Trigonal TiWN from first principles

The starting structure is that of Nb2N (P-3m1), with Nb replaced by equal parts of Ti and W in one ordered arrangement.

Method
We optimised the atoms and lattice with plane-wave PBEsol in VASP, keeping the symmetry. For comparison we relaxed it with the machine-learned potential PET-MAD-S 1.6.

Computing times, on virtual CPUs of a shared server
Method | k-points | One run
PBEsol (VASP) | 15×15×8 | 78 s on 1 CPU
PET-MAD-S 1.6 | n/a | under 1 s on 1 CPU
One run is the wall time to compute the 3-atom cell from scratch, at fixed geometry with those k-points, plus any analysis of its bands, orbitals and charges, which differs between methods.

The density of states is a broadened average over interpolated bands, and can be 20% or more from the value at the Fermi level itself. The Fermi velocity is from interpolated bands, which at times puts it 10 to 20% too low.

Structure
The crystal is trigonal (P3m1). Its primitive cell in POSCAR format:
TiWN
1.0
1.4902 2.5811 0
-2.9804 0 0
0 0 4.6577
N Ti W
1 1 1
Direct
0 0 0.5068
0.6667 0.3333 0.7487
0.3333 0.6667 0.2445

Properties
Property | PBEsol | PET-MAD-S 1.6
Formation energy (eV/atom) | −0.918 | −0.863
Volume per atom (Å³) | 11.94 | 12.01
Bulk modulus (GPa) | 274 | 270
Density of states at E_F (states/eV per atom) | 0.40 | n/a
Shear modulus (GPa) | 144 | 90
Debye temperature from elasticity (K) | 515 | 411
Highest phonon at Γ (cm⁻¹) | 612 | 565
Mean Fermi velocity (10⁵ m/s) | 5.4 | n/a

It has no band gap in PBEsol, and the states at the Fermi level are mainly Ti d and W d.

Stability
At 0 K, PBEsol finds no imaginary vibration at the zone centre.